Orthorhombic SrAlGaSe4 from first principles

SrAlGaSe4 was derived from BaGa2Se4 (Cccm) by replacing 50% of the Ga by Al in an ordered pattern, then replacing Ba by Sr.

How was it computed?
We optimised the atoms and lattice with plane-wave r2SCAN in our DFT code, keeping the symmetry. We then ran the hybrid HSE06 (our DFT code) on the result. For comparison we relaxed it with PBEsol (our DFT code) and the machine-learned potential MACE-MPA-0.

Computing times, on virtual CPUs of a shared AMD EPYC server
Method | k-points | One run
r2SCAN (our DFT code) | 5×5×2 | 1.7 min on 1 CPU
PBEsol (our DFT code) | 5×5×2 | 52 s on 1 CPU
MS2 (GPAW) | 5×5×2 | not given
DD-RSH-CAM (VASP) | 3×3×1 | not given
HSE06 (our DFT code) | 4×4×2 | 59 s on 4 CPUs
MACE-MPA-0 | n/a | under 1 s on 1 CPU
One run is the wall time to compute the 14-atom cell from scratch, at fixed geometry with those k-points, plus any analysis of its bands, orbitals and charges, which differs between methods. One run of DD-RSH-CAM (VASP) leaves out the run for its permittivity. Semilocal runs correct the energies, forces and stresses of HSE06 (our DFT code) for a coarse k-mesh, and a single run's time leaves them out.

The HSE06 k-mesh is coarse, which can put its gap about 0.05 eV off.

What does the calculation predict?
Property | r2SCAN | HSE06 | PBEsol | MACE-MPA-0
Band gap (eV) | 2.85 | 3.38 | 2.29 | n/a
Formation energy (eV/atom) | −1.357 | n/a | −1.150 | −1.179
Volume per atom (Å³) | 27.15 | n/a | 26.04 | 27.68
Mean static permittivity | 9.3 | n/a | 10.3 | n/a
Bulk modulus (GPa) | n/a | n/a | 34 | 33
Harmonic-mean electron mass (m_e) | 0.445 | 0.418 | 0.404 | n/a
Mean electronic permittivity | 5.26 | n/a | 6.24 | n/a

In r2SCAN the gap is indirect; the valence edge is mainly Se p; the conduction edge is mainly Se p and Ga s. SOGGA11 in the program VASP disagrees on the harmonic-mean electron mass, giving 0.676 m_e.

What is known of its stability?
At 0 K, r2SCAN finds no imaginary vibration at the zone centre.

Where are the atoms?
The crystal is orthorhombic, Ama2 (No. 40), with a = 11.049 Å, b = 11.006 Å, c = 6.251 Å. Its sites are Al 4b (1/4, 0.2390, 0.499); Ga 4b (1/4, 0.2590, 0.001); Se 8c (0.0835, 0.2482, 0.252), 4b (1/4, 0.0824, 0.763), 4b (3/4, 0.0853, 0.233); Sr 4a (0, 0, 0.999). Sr has 8 Se at 3.26 to 3.30 Å; Al has 4 Se at 2.39 to 2.42 Å; Ga has 4 Se at 2.40 to 2.45 Å.